Crystal record: LaYBiSc3O9 (Cm)

LaYBiSc3O9 was modelled from LaY2Lu3O9 (Cm; itself made from Y2O3 by substitution) by replacing Lu by Sc, then replacing 50% of the Y by Bi in an ordered pattern.

Method
r2SCAN: meta-GGA DFT (VASP), gave the structure
G0W0@r2SCAN: many-body GW (VASP), at the r2SCAN geometry

Computing times, on virtual CPUs of a shared AMD EPYC server
Method | k-points | One run
r2SCAN (VASP) | 7×7×3 | 7.7 min on 2 CPUs
mBJ (VASP) | 7×7×3 | 9.9 min on 2 CPUs
TASK (VASP) | 7×7×3 | 8.1 min on 2 CPUs
DD-r2SCANH (VASP) | 4×4×2 | 19 min on 16 CPUs
HSE06 (VASP) | 4×4×2 | 20 min on 16 CPUs
G0W0@r2SCAN (VASP) | 4×4×2 | 17 min on 16 CPUs
One run is the wall time to compute the 15-atom cell from scratch, at fixed geometry with those k-points, plus any analysis of its bands, orbitals and charges, which differs between methods. One run of DD-r2SCANH (VASP) leaves out the run for its permittivity.

The G0W0@r2SCAN gap is rough, as its basis and k-mesh aren't fully converged. Spin-orbit coupling is left out of the properties listed below, though the crystal holds Bi.

Structure
data_LaYBiSc3O9
_symmetry_space_group_name_H-M 'Cm'
_symmetry_Int_Tables_number 8
_cell_length_a 13.827
_cell_length_b 3.4
_cell_length_c 8.604
_cell_angle_alpha 90
_cell_angle_beta 99.48
_cell_angle_gamma 90
loop_
_atom_site_label
_atom_site_fract_x
_atom_site_fract_y
_atom_site_fract_z
O1 0.8752 0 0.7348
O2 0.1597 0 0.9712
O3 0.2051 0 0.6022
O4 0.5525 0 0.6861
O5 0.4931 0 0.3727
O6 0.4881 0 0.9864
O7 0.8085 0 0.026
O8 0.8049 0 0.3456
O9 0.1386 0 0.2751
Bi1 0.3624 0 0.5079
Y1 0.2992 0 0.8579
La1 0.9636 0 0.1837
Sc1 0.6324 0 0.4984
Sc2 0.6872 0 0.1337
Sc3 0.0295 0 0.8184

Properties
Property | Method and value
Band gap (eV) | r2SCAN gives 3.59, G0W0@r2SCAN gives 4.53
Formation energy (eV/atom) | r2SCAN gives −3.311
Volume per atom (Å³) | r2SCAN gives 13.30

In r2SCAN the gap is indirect; the valence edge is mainly O p; the conduction edge is mainly Sc d and La d. r2SCAN in the program GPAW has no result, as it didn't converge within the allowed steps. PBEsol in the program GPAW has no result, as it didn't converge within the allowed steps.

Stability
At 0 K, the machine-learned potential SevenNet-0+D3(BJ) finds it unstable against strain.